Relaxed structures: BaCu3O4

Biaxial strain was applied to BaCu3O4 in the (010) plane. Positive strain is tensile. The atoms and the rest of the lattice relaxed, so that the only stress is the imposed one.

BaCu3O4 (Cmmm), +1% biaxial strain in the (010) plane, spin-polarized, relaxed in r2SCAN (our DFT code):
{"group": "Cmmm", "cell": {"a": 5.564, "b": 10.919, "c": 3.993}, "sites": [["Ba", "2a", 0, 0, 0], ["Cu", "2c", 0, 0.5, 0.5], ["Cu", "4j", 0, 0.247, 0.5], ["O", "8q", 0.2421, 0.3721, 0.5]]}

BaCu3O4 (Cmmm), +1% biaxial strain in the (010) plane, spin-polarized, relaxed in PBEsol (our DFT code):
{"group": "Cmmm", "cell": {"a": 5.523, "b": 10.877, "c": 3.971}, "sites": [["Ba", "2a", 0, 0, 0], ["Cu", "2c", 0, 0.5, 0.5], ["Cu", "4j", 0, 0.2471, 0.5], ["O", "8q", 0.2443, 0.3712, 0.5]]}

BaCu3O4 (Cmmm), +1% biaxial strain in the (010) plane, spin-polarized, relaxed in BEEF-vdW (VASP):
{"group": "Cmmm", "cell": {"a": 5.664, "b": 11.155, "c": 4.054}, "sites": [["Ba", "2a", 0, 0, 0], ["Cu", "2c", 0, 0.5, 0.5], ["Cu", "4j", 0, 0.2478, 0.5], ["O", "8q", 0.2444, 0.3716, 0.5]]}

BaCu3O4 (Cmmm), +2% biaxial strain in the (010) plane, spin-polarized, relaxed in r2SCAN (our DFT code):
{"group": "Cmmm", "cell": {"a": 5.619, "b": 10.866, "c": 4.033}, "sites": [["Ba", "2a", 0, 0, 0], ["Cu", "2c", 0, 0.5, 0.5], ["Cu", "4j", 0, 0.2468, 0.5], ["O", "8q", 0.2418, 0.372, 0.5]]}

BaCu3O4 (Cmmm), +2% biaxial strain in the (010) plane, spin-polarized, relaxed in PBEsol (our DFT code):
{"group": "Cmmm", "cell": {"a": 5.577, "b": 10.812, "c": 4.011}, "sites": [["Ba", "2a", 0, 0, 0], ["Cu", "2c", 0, 0.5, 0.5], ["Cu", "4j", 0, 0.2468, 0.5], ["O", "8q", 0.2441, 0.3712, 0.5]]}

BaCu3O4 (Cmmm), +2% biaxial strain in the (010) plane, spin-polarized, relaxed in BEEF-vdW (VASP):
{"group": "Cmmm", "cell": {"a": 5.72, "b": 11.097, "c": 4.095}, "sites": [["Ba", "2a", 0, 0, 0], ["Cu", "2c", 0, 0.5, 0.5], ["Cu", "4j", 0, 0.2475, 0.5], ["O", "8q", 0.244, 0.3716, 0.5]]}

BaCu3O4 (Cmmm), +3% biaxial strain in the (010) plane, spin-polarized, relaxed in r2SCAN (our DFT code):
{"group": "Cmmm", "cell": {"a": 5.674, "b": 10.816, "c": 4.072}, "sites": [["Ba", "2a", 0, 0, 0], ["Cu", "2c", 0, 0.5, 0.5], ["Cu", "4j", 0, 0.2466, 0.5], ["O", "8q", 0.2414, 0.372, 0.5]]}

BaCu3O4 (Cmmm), +3% biaxial strain in the (010) plane, spin-polarized, relaxed in PBEsol (our DFT code):
{"group": "Cmmm", "cell": {"a": 5.632, "b": 10.749, "c": 4.05}, "sites": [["Ba", "2a", 0, 0, 0], ["Cu", "2c", 0, 0.5, 0.5], ["Cu", "4j", 0, 0.2466, 0.5], ["O", "8q", 0.2437, 0.3712, 0.5]]}

BaCu3O4 (Cmmm), +3% biaxial strain in the (010) plane, spin-polarized, relaxed in BEEF-vdW (VASP):
{"group": "Cmmm", "cell": {"a": 5.776, "b": 11.042, "c": 4.135}, "sites": [["Ba", "2a", 0, 0, 0], ["Cu", "2c", 0, 0.5, 0.5], ["Cu", "4j", 0, 0.2473, 0.5], ["O", "8q", 0.2436, 0.3716, 0.5]]}

BaCu3O4 (Cmmm), +3% biaxial strain in the (010) plane, other dimensions held, spin-polarized, relaxed in r2SCAN (our DFT code):
{"group": "Cmmm", "cell": {"a": 5.674, "b": 10.975, "c": 4.072}, "sites": [["Ba", "2a", 0, 0, 0], ["Cu", "2c", 0, 0.5, 0.5], ["Cu", "4j", 0, 0.2468, 0.5], ["O", "8q", 0.2408, 0.3716, 0.5]]}

BaCu3O4 (Cmmm), +3% biaxial strain in the (010) plane, other dimensions held, spin-polarized, relaxed in PBEsol (our DFT code):
{"group": "Cmmm", "cell": {"a": 5.632, "b": 10.944, "c": 4.05}, "sites": [["Ba", "2a", 0, 0, 0], ["Cu", "2c", 0, 0.5, 0.5], ["Cu", "4j", 0, 0.2464, 0.5], ["O", "8q", 0.2425, 0.3705, 0.5]]}

BaCu3O4 (Cmmm), +3% biaxial strain in the (010) plane, other dimensions held, spin-polarized, relaxed in BEEF-vdW (VASP):
{"group": "Cmmm", "cell": {"a": 5.776, "b": 11.214, "c": 4.135}, "sites": [["Ba", "2a", 0, 0, 0], ["Cu", "2c", 0, 0.5, 0.5], ["Cu", "4j", 0, 0.2474, 0.5], ["O", "8q", 0.243, 0.3709, 0.5]]}
